Relaxed structures: Sr2CaMoN4

One point defect at a time was put into Sr2CaMoN4: Ca-on-Sr antisite; Sr interstitial. The perfect cell has 32 atoms. Its lattice was held, and the atoms relaxed.

Sr2CaMoN4 (Pmn21), relaxed in HSE06:
{"group": "Pmn2_1", "cell": {"a": 7.652, "b": 6.84, "c": 5.608}, "sites": [["Ca", "2a", 0, 0.3583, 0.4938], ["Mo", "2a", 0, 0.671, 0.9681], ["N", "2a", 0, 0.4124, 0.0722], ["N", "2a", 0, 0.6624, 0.6439], ["N", "4b", 0.2085, 0.8039, 0.0439], ["Sr", "4b", 0.2444, 0.1766, 0.0019]]}

Sr2CaMoN4 (Pmn21), relaxed in PBEsol:
{"group": "Pmn2_1", "cell": {"a": 7.646, "b": 6.859, "c": 5.479}, "sites": [["Ca", "2a", 0, 0.3579, 0.4991], ["Mo", "2a", 0, 0.67, 0.9696], ["N", "2a", 0, 0.4084, 0.0685], ["N", "2a", 0, 0.6631, 0.6361], ["N", "4b", 0.2108, 0.8036, 0.0419], ["Sr", "4b", 0.2437, 0.1745, 0.0063]]}

Sr2CaMoN4 (Pmn21), relaxed in r2SCAN+D3(BJ)-ATM:
{"group": "Pmn2_1", "cell": {"a": 7.656, "b": 6.897, "c": 5.519}, "sites": [["Ca", "2a", 0, 0.3586, 0.4987], ["Mo", "2a", 0, 0.6703, 0.9687], ["N", "2a", 0, 0.4106, 0.0688], ["N", "2a", 0, 0.6632, 0.6377], ["N", "4b", 0.2105, 0.8034, 0.0418], ["Sr", "4b", 0.2431, 0.1742, 0.006]]}

A neutral Ca-on-Sr antisite in Sr2CaMoN4 (Pmn21), 32-atom cell, relaxed in HSE06:
32
Lattice="0 6.8404 5.6083 0 -6.8404 5.6083 7.652 0 5.6083" pbc="T T T"
N 0.017 2.249 2.008
Sr 1.965 1.174 2.849
Ca 0.038 -2.435 2.918
N 3.763 -2.24 4.833
N 0.026 3.97 5.113
N 0.083 -2.759 5.327
N 1.571 1.232 5.416
Sr 5.798 -1.216 5.571
Ca 1.905 -1.222 5.657
Ca 3.818 2.46 5.661
Mo 0.017 -4.581 5.8
N 3.816 -4.026 8.001
N 2.261 -1.343 8.076
N 3.814 2.831 8.054
N 2.22 5.498 8.117
N 5.452 -1.362 8.164
Sr 1.94 1.189 8.35
Ca 0.028 -2.467 8.359
Sr 5.688 1.203 8.418
Mo 3.838 -2.255 8.566
Mo 3.798 4.611 8.613
N 3.815 -2.305 10.388
N 1.577 1.337 10.926
N 6.056 -5.445 10.956
N 6.028 1.351 11
Sr 1.853 -1.212 11.188
Sr 5.781 -1.2 11.215
Ca 3.772 2.482 11.235
Mo 7.644 2.233 11.389
N 7.648 2.36 13.203
N 5.401 -1.338 13.796
Sr 5.695 1.229 13.988

A neutral Ca-on-Sr antisite in Sr2CaMoN4 (Pmn21), 32-atom cell, relaxed in PBEsol:
32
Lattice="0 6.8589 5.4793 0 -6.8589 5.4793 7.6458 0 5.4793" pbc="T T T"
N 0.013 2.271 2.004
Sr 1.963 1.166 2.749
Ca 0.035 -2.445 2.813
N 3.769 -2.251 4.767
N 0.026 4.016 5.027
N 0.086 -2.746 5.21
N 1.585 1.237 5.292
Sr 5.799 -1.205 5.425
Ca 1.901 -1.216 5.488
Ca 3.808 2.464 5.496
Mo 0.017 -4.583 5.658
N 3.814 -4.065 7.841
N 2.239 -1.348 7.893
N 3.806 2.814 7.882
N 5.463 -1.365 7.985
N 2.195 5.514 7.957
Ca 0.03 -2.46 8.148
Sr 1.946 1.175 8.144
Sr 5.677 1.198 8.192
Mo 3.834 -2.266 8.359
Mo 3.795 4.616 8.409
N 3.813 -2.303 10.19
N 6.032 -5.462 10.722
N 1.597 1.338 10.7
N 6.007 1.357 10.751
Sr 1.851 -1.202 10.916
Sr 5.786 -1.191 10.929
Ca 3.776 2.481 10.954
Mo 7.639 2.244 11.117
N 7.644 2.346 12.943
N 5.413 -1.343 13.485
Sr 5.685 1.215 13.651

A neutral Ca-on-Sr antisite in Sr2CaMoN4 (Pmn21), 32-atom cell, relaxed in r2SCAN:
32
Lattice="0 6.8891 5.569 0 -6.8891 5.569 7.6791 0 5.569" pbc="T T T"
N 0.014 2.274 2.015
Sr 1.975 1.176 2.81
Ca 0.036 -2.455 2.881
N 3.779 -2.26 4.822
N 0.027 4.011 5.088
N 0.087 -2.772 5.294
N 1.587 1.243 5.38
Sr 5.824 -1.216 5.522
Ca 1.908 -1.225 5.595
Ca 3.828 2.477 5.604
Mo 0.018 -4.608 5.758
N 3.831 -4.064 7.953
N 2.258 -1.356 8.019
N 3.824 2.844 8.004
N 5.482 -1.372 8.115
N 2.213 5.536 8.078
Ca 0.029 -2.478 8.287
Sr 1.952 1.187 8.282
Sr 5.702 1.206 8.342
Mo 3.852 -2.274 8.502
Mo 3.811 4.64 8.552
N 3.828 -2.321 10.334
N 6.066 -5.483 10.891
N 1.594 1.346 10.865
N 6.039 1.364 10.927
Sr 1.856 -1.214 11.101
Sr 5.808 -1.201 11.121
Ca 3.789 2.496 11.143
Mo 7.672 2.252 11.305
N 7.677 2.371 13.131
N 5.429 -1.35 13.705
Sr 5.711 1.228 13.881

A neutral Ca-on-Sr antisite in Sr2CaMoN4 (Pmn21), 32-atom cell, relaxed in r2SCAN+D3(BJ)-ATM:
32
Lattice="0 6.8965 5.5193 0 -6.8965 5.5193 7.6564 0 5.5193" pbc="T T T"
N 0.013 2.28 2.01
Ca 0.034 -2.463 2.84
Sr 1.972 1.171 2.772
N 3.773 -2.26 4.793
N 0.027 4.02 5.059
N 0.087 -2.773 5.249
N 1.586 1.244 5.331
Ca 1.9 -1.221 5.53
Sr 5.813 -1.209 5.467
Ca 3.812 2.482 5.54
Mo 0.017 -4.611 5.705
N 3.819 -4.072 7.895
N 3.811 2.844 7.941
N 2.245 -1.357 7.95
N 5.47 -1.375 8.045
N 2.2 5.542 8.016
Ca 0.029 -2.479 8.207
Sr 1.952 1.179 8.204
Sr 5.68 1.201 8.254
Mo 3.839 -2.277 8.425
Mo 3.8 4.644 8.476
N 3.817 -2.317 10.255
N 6.043 -5.49 10.8
N 1.596 1.347 10.777
N 6.017 1.367 10.829
Sr 1.848 -1.207 10.997
Sr 5.797 -1.195 11.011
Ca 3.781 2.5 11.034
Mo 7.65 2.254 11.203
N 7.654 2.361 13.027
N 5.419 -1.352 13.584
Sr 5.688 1.22 13.752

A neutral Sr interstitial in Sr2CaMoN4 (Pmn21), 32-atom cell, relaxed in HSE06:
33
Lattice="0 6.8404 5.6083 0 -6.8404 5.6083 7.652 0 5.6083" pbc="T T T"
Sr 2.021 1.079 2.849
N 3.772 -2.177 4.666
N 0.365 0.735 4.688
N 0.009 3.868 5.101
N 0.017 -2.907 5.15
Sr 5.724 -1.156 5.614
Mo 0.386 -4.662 5.734
Sr 1.898 -1.004 5.658
Ca 2.24 3.214 6.225
N 0.302 2.108 7.412
N 7.6 2.178 7.502
N 2.2 5.256 7.79
N 3.922 2.822 7.926
N 2.197 -1.408 8.237
N 3.918 -3.999 8.349
N 5.427 -1.359 8.29
Ca 7.643 -2.534 8.449
Mo 3.858 4.602 8.476
Sr 2.182 1.127 8.602
Sr 5.765 1.145 8.644
Mo 3.815 -2.227 8.773
N 6.992 -5.939 10.527
N 3.762 -2.181 10.607
Sr 1.642 -0.887 11.005
Sr 5.892 -0.984 11.104
N 2.081 1.506 11.188
Sr 5.081 -4.18 11.281
N 5.571 1.527 11.34
Mo 7.296 2.092 11.287
Ca 3.803 2.839 11.589
N 5.471 -1.413 13.595
Ca 7.635 -2.534 13.973
Sr 5.772 1.061 13.962

A neutral Sr interstitial in Sr2CaMoN4 (Pmn21), 32-atom cell, relaxed in PBEsol:
33
Lattice="0 6.8589 5.4793 0 -6.8589 5.4793 7.6458 0 5.4793" pbc="T T T"
Sr 2.072 1.064 2.751
N 3.801 -2.292 4.567
N 0.827 1.035 4.837
Sr 5.693 -1.151 5.481
Sr 1.908 -1.129 5.461
Mo 0.39 -4.674 5.624
Ca 2.291 3.007 5.824
N 0.139 2.208 7.393
N 7.608 2.168 7.412
N 3.815 2.784 7.62
N 2.159 5.347 7.714
N 2.158 -1.417 8.021
N 5.417 -1.335 8.106
N 3.93 -4.03 8.215
Ca 7.631 -2.522 8.193
Mo 3.815 4.574 8.235
Sr 2.061 1.126 8.364
Sr 5.635 1.186 8.365
Mo 3.795 -2.213 8.558
N 6.973 -5.96 10.306
N 3.74 -2.146 10.4
N 7.64 -2.893 10.537
N 7.615 4.005 10.558
Sr 5.885 -1.002 10.827
Sr 1.637 -0.909 10.807
N 5.617 1.439 10.935
N 2.093 1.5 10.942
Sr 5.134 -4.113 10.954
Mo 7.298 2.199 11.087
Ca 3.866 2.76 11.319
N 5.46 -1.471 13.25
Ca 7.617 -2.545 13.661
Sr 5.727 0.996 13.656

A neutral Sr interstitial in Sr2CaMoN4 (Pmn21), 32-atom cell, relaxed in r2SCAN:
33
Lattice="0 6.8891 5.569 0 -6.8891 5.569 7.6791 0 5.569" pbc="T T T"
Ca 0.005 -2.541 2.775
Sr 2.05 1.085 2.781
N 3.838 -2.235 4.63
N 0.693 0.988 4.833
N 0.049 -2.915 5.12
Sr 1.935 -1.082 5.574
Sr 5.742 -1.109 5.59
Mo 0.406 -4.703 5.695
Ca 2.307 2.973 5.973
N 0.184 2.212 7.449
N 7.558 2.167 7.459
N 3.81 2.804 7.825
N 2.183 5.38 7.836
N 2.188 -1.425 8.174
N 3.93 -4.029 8.277
N 5.447 -1.355 8.259
Mo 3.832 4.609 8.388
Sr 2.041 1.122 8.568
Sr 5.643 1.177 8.565
Mo 3.821 -2.244 8.708
N 7.086 -5.984 10.384
N 3.762 -2.22 10.557
N 7.632 4 10.692
Sr 5.932 -0.999 10.993
Sr 1.665 -0.943 10.991
N 2.111 1.501 11.174
N 5.613 1.468 11.157
Sr 5.206 -4.111 11.26
Mo 7.306 2.201 11.251
Ca 3.867 2.823 11.481
N 5.477 -1.499 13.422
Ca 7.652 -2.564 13.884
Sr 5.735 1.024 13.864

A neutral Sr interstitial in Sr2CaMoN4 (Pmn21), 32-atom cell, relaxed in r2SCAN+D3(BJ)-ATM:
33
Lattice="0 6.8965 5.5193 0 -6.8965 5.5193 7.6564 0 5.5193" pbc="T T T"
N 0.082 2.247 1.935
Sr 2.078 1.062 2.834
N 3.757 -2.255 4.621
N 0.35 0.714 4.6
N 0.008 3.906 5.048
Sr 5.707 -1.209 5.517
Sr 1.851 -1.076 5.515
Mo 0.389 -4.687 5.659
Ca 2.221 3.291 6.106
N 0.314 2.111 7.337
N 3.968 2.853 7.738
N 2.174 5.286 7.687
N 2.169 -1.432 8.067
N 5.423 -1.341 8.144
N 3.961 -4.035 8.301
Ca 7.618 -2.568 8.28
Mo 3.866 4.63 8.337
Sr 2.276 1.113 8.396
Sr 5.837 1.167 8.423
Mo 3.805 -2.219 8.627
N 6.927 -6 10.496
N 3.74 -2.119 10.461
N 7.605 -2.934 10.587
Sr 1.59 -0.863 10.828
Sr 5.887 -0.97 10.921
N 2.086 1.519 10.937
Sr 5.035 -4.205 10.978
Mo 7.304 2.097 11.114
N 5.571 1.531 11.175
Ca 3.8 2.828 11.438
N 5.488 -1.394 13.432
Ca 7.638 -2.53 13.744
Sr 5.804 1.05 13.776
